Relaxed structures: InGa3As2Sb2

One point defect at a time was put into InGa3As2Sb2: Ga vacancy (site 1 of 2); Sb vacancy (next to 2 Ga and 2 In); In interstitial. The perfect cell has 32 atoms. Its lattice was held, and the atoms relaxed.

InGa3As2Sb2 (Pmm2), relaxed in r2SCAN:
{"group": "Pmm2", "cell": {"a": 4.233, "b": 8.52, "c": 6.023}, "sites": [["As", "2h", 0.5, 0.2631, 0.7582], ["Ga", "1d", 0.5, 0.5, 0.519], ["Ga", "2g", 0, 0.2589, 0.9839], ["In", "1c", 0.5, 0, 0.5178], ["Sb", "1a", 0, 0, 0.2203], ["Sb", "1b", 0, 0.5, 0.2587]]}

InGa3As2Sb2 (Pmm2), relaxed in PBEsol:
{"group": "Pmm2", "cell": {"a": 4.219, "b": 8.493, "c": 6.003}, "sites": [["As", "2h", 0.5, 0.2628, 0.7582], ["Ga", "1d", 0.5, 0.5, 0.5189], ["Ga", "2g", 0, 0.2589, 0.9837], ["In", "1c", 0.5, 0, 0.5182], ["Sb", "1a", 0, 0, 0.2205], ["Sb", "1b", 0, 0.5, 0.2586]]}

A neutral Ga vacancy (site 1 of 2) in InGa3As2Sb2 (Pmm2), 32-atom cell, relaxed in r2SCAN:
31
Lattice="-8.4655 0 -6.0229 8.4655 0 -6.0229 0 -8.5198 -6.0229" pbc="T T T"
In -2.154 -8.454 -15.243
In 2.154 -8.454 -15.243
Sb 0 -4.215 -13.64
Sb -4.267 -8.519 -13.369
Sb 4.267 -8.519 -13.369
Ga 0 -6.315 -11.976
Ga 0 -2.068 -11.989
Ga -4.224 -6.323 -11.892
Ga 4.224 -6.323 -11.892
As -6.384 -6.28 -10.718
As 6.384 -6.28 -10.718
As -2.082 -6.296 -10.589
As 2.082 -6.296 -10.589
As -2.102 -2.237 -10.584
As 2.102 -2.237 -10.584
Ga -6.335 -4.322 -9.197
Ga 6.335 -4.322 -9.197
In -1.979 -8.518 -9.097
In 1.979 -8.518 -9.097
Ga -2.059 -4.285 -9.123
Ga 2.059 -4.285 -9.123
Sb -4.226 -4.287 -7.583
Sb 4.226 -4.287 -7.583
Sb 0 -4.541 -7.478
Sb 0 -0.053 -7.395
Sb 0 -8.069 -7.086
Ga 0 -2.325 -5.946
Ga -4.228 -2.219 -5.921
Ga 4.228 -2.219 -5.921
As -2.097 -2.249 -4.552
As 2.097 -2.249 -4.552

A neutral Ga vacancy (site 1 of 2) in InGa3As2Sb2 (Pmm2), 32-atom cell, relaxed in PBEsol:
31
Lattice="-8.4384 0 -6.0032 8.4384 0 -6.0032 0 -8.4932 -6.0032" pbc="T T T"
In -2.156 -8.424 -15.201
In 2.156 -8.424 -15.201
Sb 0 -4.185 -13.593
Ga 0 -2.03 -11.957
Ga -4.22 -6.313 -11.854
Ga 0 -6.29 -11.942
Ga 4.22 -6.313 -11.854
As -6.418 -6.274 -10.731
As 6.418 -6.274 -10.731
As -2.077 -6.282 -10.55
As 2.077 -6.282 -10.55
As -2.093 -2.232 -10.547
As 2.093 -2.232 -10.547
Ga -6.328 -4.32 -9.183
Ga 6.328 -4.32 -9.183
Ga -2.037 -4.275 -9.084
Ga 2.037 -4.275 -9.084
In -1.914 -8.491 -9.046
In 1.914 -8.491 -9.046
Sb -4.219 -4.285 -7.569
Sb 4.219 -4.285 -7.569
Sb 0 -4.569 -7.419
Sb 0 -0.051 -7.38
Sb -4.27 -0.005 -7.333
Sb 4.27 -0.005 -7.333
Sb 0 -7.932 -6.953
Ga 0 -2.321 -5.938
Ga -4.218 -2.218 -5.901
Ga 4.218 -2.218 -5.901
As -2.084 -2.236 -4.536
As 2.084 -2.236 -4.536

A neutral Sb vacancy (next to 2 Ga and 2 In) in InGa3As2Sb2 (Pmm2), 32-atom cell, relaxed in r2SCAN:
{"group": "Fmm2", "cell": {"a": 16.931, "b": 17.04, "c": 12.046}, "sites": [["As", "16e", 0.1239, 0.1284, 0.119], ["As", "16e", 0.1265, 0.1304, 0.6235], ["Ga", "8c", 0, 0.1258, 0.5154], ["Ga", "8c", 0, 0.1331, 0.0056], ["Ga", "16e", 0.1256, 0.2467, 0.2378], ["Ga", "16e", 0.2493, 0.1267, 0.5066], ["In", "8d", 0.0876, 0, 0.2476], ["In", "8d", 0.1333, 0, 0.7472], ["Sb", "4a", 0, 0, 0.8875], ["Sb", "8b", 0.25, 0.25, 0.3713], ["Sb", "8c", 0, 0.2431, 0.3679], ["Sb", "8d", 0.2301, 0, 0.3827]]}

A neutral Sb vacancy (next to 2 Ga and 2 In) in InGa3As2Sb2 (Pmm2), 32-atom cell, relaxed in PBEsol:
{"group": "Fmm2", "cell": {"a": 16.877, "b": 16.986, "c": 12.006}, "sites": [["As", "16e", 0.1239, 0.1279, 0.1197], ["As", "16e", 0.1264, 0.13, 0.6229], ["Ga", "8c", 0, 0.1234, 0.513], ["Ga", "8c", 0, 0.1332, 0.0061], ["Ga", "16e", 0.1254, 0.247, 0.2375], ["Ga", "16e", 0.2495, 0.1265, 0.5068], ["In", "8d", 0.0873, 0, 0.2495], ["In", "8d", 0.1333, 0, 0.747], ["Sb", "4a", 0, 0, 0.8876], ["Sb", "8b", 0.25, 0.25, 0.3713], ["Sb", "8c", 0, 0.2429, 0.3681], ["Sb", "8d", 0.2302, 0, 0.3825]]}

A neutral In interstitial in InGa3As2Sb2 (Pmm2), 32-atom cell, relaxed in r2SCAN:
33
Lattice="-8.4655 0 -6.0229 8.4655 0 -6.0229 0 -8.5198 -6.0229" pbc="T T T"
Sb 0.041 -4.203 -13.602
In -2.116 -6.385 -13.542
Sb 4.241 -8.498 -13.371
Ga 4.297 -6.302 -11.938
Ga 0.038 -2.178 -11.95
Ga -4.449 -6.294 -11.827
Ga 0.216 -6.294 -11.827
As -2.116 -2.419 -10.722
As -2.116 -6.299 -10.6
As 2.122 -2.242 -10.588
As -6.508 -6.276 -10.509
As 2.275 -6.276 -10.509
As 6.349 -6.292 -10.544
In -2.116 -0.284 -9.259
Ga -2.116 -4.311 -9.154
Ga 6.349 -4.067 -9.242
In -2.116 -8.508 -9.141
Ga -6.337 -4.241 -9.144
Ga 2.104 -4.241 -9.144
In 2.133 -0.017 -9.143
Sb -4.222 -4.266 -7.588
Sb -0.011 -4.266 -7.588
Sb 4.192 -4.203 -7.579
Sb -4.266 -0.017 -7.354
Sb 0.033 -0.017 -7.354
Sb -0.008 -8.498 -7.348
Ga -0.064 -6.302 -5.915
Ga -4.255 -2.215 -5.937
Ga 0.022 -2.215 -5.937
Ga 4.195 -2.178 -5.927
As -2.116 -2.126 -4.671
As 2.11 -2.242 -4.565
In 2.099 -0.017 -3.121

A neutral In interstitial in InGa3As2Sb2 (Pmm2), 32-atom cell, relaxed in PBEsol:
33
Lattice="-8.4384 0 -6.0032 8.4384 0 -6.0032 0 -8.4932 -6.0032" pbc="T T T"
Sb 0.036 -4.191 -13.557
In -2.11 -6.369 -13.511
Sb 4.228 -8.468 -13.328
Ga 4.288 -6.281 -11.894
Ga 0.042 -2.168 -11.912
Ga -4.431 -6.27 -11.787
Ga 0.212 -6.27 -11.787
As -2.11 -2.424 -10.698
As -2.11 -6.283 -10.575
As 2.117 -2.233 -10.551
As -6.488 -6.258 -10.472
As 2.269 -6.258 -10.472
As 6.329 -6.281 -10.494
Ga 6.329 -4.047 -9.217
In -2.11 -0.3 -9.23
In -2.11 -8.477 -9.114
Ga -2.11 -4.305 -9.124
Ga -6.316 -4.229 -9.109
Ga 2.097 -4.229 -9.109
In 2.127 -0.017 -9.113
Sb -4.207 -4.254 -7.56
Sb -0.013 -4.254 -7.56
Sb 4.184 -4.191 -7.554
Sb -0.009 -8.468 -7.325
Sb -4.251 -0.011 -7.331
Sb 0.032 -0.011 -7.331
Ga -0.069 -6.281 -5.891
Ga -4.244 -2.206 -5.92
Ga 0.025 -2.206 -5.92
Ga 4.177 -2.168 -5.908
As -2.11 -2.108 -4.663
As 2.102 -2.233 -4.547
In 2.092 -0.017 -3.11
